Relaxed structures: NbNiPt

In NbNiPt, a fraction x of the Nb atoms was replaced by Ta. Every composition used one cell of 12 atoms with 4 of these sites, and the atoms and the lattice relaxed.

NbNiPt (Pmmn), relaxed in PBEsol (VASP):
{"group": "Pmmn", "origin": 2, "cell": {"a": 3.799, "b": 8.2, "c": 5.46}, "sites": [["Nb", "2a", 0.25, 0.25, 0.3924], ["Nb", "2a", 0.25, 0.25, 0.8824], ["Ni", "4e", 0.25, 0.5856, 0.3764], ["Pt", "4e", 0.25, 0.5782, 0.8551]]}
